Relaxed structures: InSb3SeTe5

In InSb3SeTe5, every In atom was replaced by Sc or Ga. Each began in the structure of InSb3SeTe5, and the atoms and the lattice relaxed within its symmetry.

GaSb3SeTe5 (Pm), held on the lattice of InSb3SeTe5, relaxed in PBE+D3(BJ) (GPAW) (doubtful: the cells may differ in a second way, such as a distortion that only some of them made, so their differences needn't come from the stated change):
{"group": "Pm", "cell": {"a": 7.277, "b": 4.229, "c": 10.006, "beta": 102.9}, "sites": [["Ga", "1a", 0.5659, 0, 0.7859], ["Sb", "1a", 0.3928, 0, 0.182], ["Sb", "1b", 0.0951, 0.5, 0.8224], ["Sb", "1b", 0.9083, 0.5, 0.1927], ["Se", "1a", 0.014, 0, 0.0078], ["Te", "1a", 0.2037, 0, 0.6393], ["Te", "1a", 0.7912, 0, 0.3656], ["Te", "1b", 0.3, 0.5, 0.366], ["Te", "1b", 0.5216, 0.5, 0.9834], ["Te", "1b", 0.7075, 0.5, 0.6549]]}
